Orthorhombic CuHg2GaSe2S2 from first principles

This crystal was built from CuHg2GaSe4 (I-4) by rearranging the Cu and Hg atoms into a pattern of space group I-42m, then making a 1 + 1 superlattice of Se and S (110) planes ({100} on the underlying tetragonal axes).

Method
VASP relaxed the cell in r2SCAN, with PBE PAW potentials (S, Cu, Ga_d, Se, Hg), a 500 eV cutoff, Gaussian smearing of 0.02 eV. That geometry also served for the hybrid HSE06 (VASP). A copy was also relaxed with PBEsol (GPAW).

Computing times, on virtual CPUs of a shared Intel Xeon server
Method | k-points | One run
r2SCAN (VASP) | 5×5×5 | not given
r2SCAN (GPAW) | 5×5×5 | 3 min on 4 CPUs
PBEsol (GPAW) | 5×5×5 | 2.7 min on 2 CPUs
r2SCAN+D4 (VASP) | 5×5×5 | not given
HSE06 (VASP) | 3×3×3 | not given
N12-SX (VASP) | 3×3×3 | not given
One run is the wall time to compute the 8-atom cell from scratch, at fixed geometry with those k-points, plus any analysis of its bands, orbitals and charges, which differs between methods. Semilocal runs correct the energies, forces and stresses of N12-SX (VASP) for a coarse k-mesh, and a single run's time leaves them out.

Spin-orbit coupling is left out of the properties listed below, though the crystal holds Hg. The formation energy's elemental references include the S8 molecule.

Properties
Band gap (eV): r2SCAN gives 0.03, HSE06 gives 0.67, PBEsol gives 0.00
Formation energy (eV/atom): r2SCAN gives −0.411, PBEsol gives −0.363
Volume per atom (Å³): r2SCAN gives 23.76, PBEsol gives 23.45

The r2SCAN gap is so narrow that the bands may be crossed or inverted. GAM in the program VASP disagrees on the volume per atom, giving 26.02 Å³.

Stability
At 0 K, the machine-learned potential SevenNet-0 finds no imaginary vibration in a supercell of 64 atoms.

Structure
data_CuHg2GaSe2S2
_symmetry_space_group_name_H-M 'Fmm2'
_symmetry_Int_Tables_number 42
_cell_length_a 7.969
_cell_length_b 8.117
_cell_length_c 11.754
_cell_angle_alpha 90
_cell_angle_beta 90
_cell_angle_gamma 90
loop_
_atom_site_label
_atom_site_fract_x
_atom_site_fract_y
_atom_site_fract_z
Hg1 0.25 0.25 0.0074
Ga1 0 0 0.7483
S1 0.2532 0 0.1423
Se1 0 0.2464 0.3572
Cu1 0 0 0.2379